Relaxed structures: TiCoPtGa

Hydrostatic pressure was applied to TiCoPtGa. The atoms and the lattice relaxed at each pressure.

TiCoPtGa (I-4m2), relaxed in LDA (GPAW):
{"group": "I-4m2", "cell": {"a": 3.821, "c": 7.142}, "sites": [["Co", "2d", 0, 0.5, 0.75], ["Ga", "2b", 0, 0, 0.5], ["Pt", "2c", 0, 0.5, 0.25], ["Ti", "2a", 0, 0, 0]]}

TiCoPtGa (I-4m2), relaxed in TM (VASP):
{"group": "I-4m2", "cell": {"a": 3.862, "c": 7.21}, "sites": [["Co", "2d", 0, 0.5, 0.75], ["Ga", "2b", 0, 0, 0.5], ["Pt", "2c", 0, 0.5, 0.25], ["Ti", "2a", 0, 0, 0]]}

TiCoPtGa (I-4m2), relaxed in HSE06 (our DFT code):
{"group": "I-4m2", "cell": {"a": 3.905, "c": 7.079}, "sites": [["Co", "2d", 0, 0.5, 0.75], ["Ga", "2b", 0, 0, 0.5], ["Pt", "2c", 0, 0.5, 0.25], ["Ti", "2a", 0, 0, 0]]}

TiCoPtGa (I-4m2), relaxed in BLYP (SIESTA):
{"group": "I-4m2", "cell": {"a": 3.988, "c": 7.324}, "sites": [["Co", "2d", 0, 0.5, 0.75], ["Ga", "2b", 0, 0, 0.5], ["Pt", "2c", 0, 0.5, 0.25], ["Ti", "2a", 0, 0, 0]]}

TiCoPtGa (I-4m2), at 2 GPa, relaxed in r2SCAN (our DFT code):
{"group": "I-4m2", "cell": {"a": 3.867, "c": 7.173}, "sites": [["Co", "2d", 0, 0.5, 0.75], ["Ga", "2b", 0, 0, 0.5], ["Pt", "2c", 0, 0.5, 0.25], ["Ti", "2a", 0, 0, 0]]}

TiCoPtGa (I-4m2), at 2 GPa, relaxed in PBEsol (our DFT code):
{"group": "I-4m2", "cell": {"a": 3.842, "c": 7.168}, "sites": [["Co", "2d", 0, 0.5, 0.75], ["Ga", "2b", 0, 0, 0.5], ["Pt", "2c", 0, 0.5, 0.25], ["Ti", "2a", 0, 0, 0]]}

TiCoPtGa (I-4m2), at 2 GPa, relaxed in LDA (GPAW):
{"group": "I-4m2", "cell": {"a": 3.809, "c": 7.125}, "sites": [["Co", "2d", 0, 0.5, 0.75], ["Ga", "2b", 0, 0, 0.5], ["Pt", "2c", 0, 0.5, 0.25], ["Ti", "2a", 0, 0, 0]]}

TiCoPtGa (I-4m2), at 2 GPa, relaxed in TM (VASP):
{"group": "I-4m2", "cell": {"a": 3.851, "c": 7.184}, "sites": [["Co", "2d", 0, 0.5, 0.75], ["Ga", "2b", 0, 0, 0.5], ["Pt", "2c", 0, 0.5, 0.25], ["Ti", "2a", 0, 0, 0]]}

TiCoPtGa (I-4m2), at 2 GPa, relaxed in HSE06 (our DFT code):
{"group": "I-4m2", "cell": {"a": 3.891, "c": 7.061}, "sites": [["Co", "2d", 0, 0.5, 0.75], ["Ga", "2b", 0, 0, 0.5], ["Pt", "2c", 0, 0.5, 0.25], ["Ti", "2a", 0, 0, 0]]}

TiCoPtGa (I-4m2), at 4 GPa, relaxed in r2SCAN (our DFT code):
{"group": "I-4m2", "cell": {"a": 3.855, "c": 7.155}, "sites": [["Co", "2d", 0, 0.5, 0.75], ["Ga", "2b", 0, 0, 0.5], ["Pt", "2c", 0, 0.5, 0.25], ["Ti", "2a", 0, 0, 0]]}

TiCoPtGa (I-4m2), at 4 GPa, relaxed in PBEsol (our DFT code):
{"group": "I-4m2", "cell": {"a": 3.83, "c": 7.149}, "sites": [["Co", "2d", 0, 0.5, 0.75], ["Ga", "2b", 0, 0, 0.5], ["Pt", "2c", 0, 0.5, 0.25], ["Ti", "2a", 0, 0, 0]]}

TiCoPtGa (I-4m2), at 4 GPa, relaxed in LDA (GPAW):
{"group": "I-4m2", "cell": {"a": 3.798, "c": 7.108}, "sites": [["Co", "2d", 0, 0.5, 0.75], ["Ga", "2b", 0, 0, 0.5], ["Pt", "2c", 0, 0.5, 0.25], ["Ti", "2a", 0, 0, 0]]}

TiCoPtGa (I-4m2), at 4 GPa, relaxed in TM (VASP):
{"group": "I-4m2", "cell": {"a": 3.838, "c": 7.167}, "sites": [["Co", "2d", 0, 0.5, 0.75], ["Ga", "2b", 0, 0, 0.5], ["Pt", "2c", 0, 0.5, 0.25], ["Ti", "2a", 0, 0, 0]]}

TiCoPtGa (I-4m2), at 4 GPa, relaxed in HSE06 (our DFT code):
{"group": "I-4m2", "cell": {"a": 3.878, "c": 7.044}, "sites": [["Co", "2d", 0, 0.5, 0.75], ["Ga", "2b", 0, 0, 0.5], ["Pt", "2c", 0, 0.5, 0.25], ["Ti", "2a", 0, 0, 0]]}

TiCoPtGa (I-4m2), at 8 GPa, relaxed in r2SCAN (our DFT code):
{"group": "I-4m2", "cell": {"a": 3.832, "c": 7.119}, "sites": [["Co", "2d", 0, 0.5, 0.75], ["Ga", "2b", 0, 0, 0.5], ["Pt", "2c", 0, 0.5, 0.25], ["Ti", "2a", 0, 0, 0]]}

TiCoPtGa (I-4m2), at 8 GPa, relaxed in PBEsol (our DFT code):
{"group": "I-4m2", "cell": {"a": 3.807, "c": 7.115}, "sites": [["Co", "2d", 0, 0.5, 0.75], ["Ga", "2b", 0, 0, 0.5], ["Pt", "2c", 0, 0.5, 0.25], ["Ti", "2a", 0, 0, 0]]}

TiCoPtGa (I-4m2), at 8 GPa, relaxed in LDA (GPAW):
{"group": "I-4m2", "cell": {"a": 3.776, "c": 7.077}, "sites": [["Co", "2d", 0, 0.5, 0.75], ["Ga", "2b", 0, 0, 0.5], ["Pt", "2c", 0, 0.5, 0.25], ["Ti", "2a", 0, 0, 0]]}

TiCoPtGa (I-4m2), at 8 GPa, relaxed in TM (VASP):
{"group": "I-4m2", "cell": {"a": 3.814, "c": 7.135}, "sites": [["Co", "2d", 0, 0.5, 0.75], ["Ga", "2b", 0, 0, 0.5], ["Pt", "2c", 0, 0.5, 0.25], ["Ti", "2a", 0, 0, 0]]}

TiCoPtGa (I-4m2), at 8 GPa, relaxed in HSE06 (our DFT code):
{"group": "I-4m2", "cell": {"a": 3.855, "c": 7.012}, "sites": [["Co", "2d", 0, 0.5, 0.75], ["Ga", "2b", 0, 0, 0.5], ["Pt", "2c", 0, 0.5, 0.25], ["Ti", "2a", 0, 0, 0]]}

TiCoPtGa (I-4m2), at 8 GPa, relaxed in BLYP (SIESTA):
{"group": "I-4m2", "cell": {"a": 3.928, "c": 7.233}, "sites": [["Co", "2d", 0, 0.5, 0.75], ["Ga", "2b", 0, 0, 0.5], ["Pt", "2c", 0, 0.5, 0.25], ["Ti", "2a", 0, 0, 0]]}
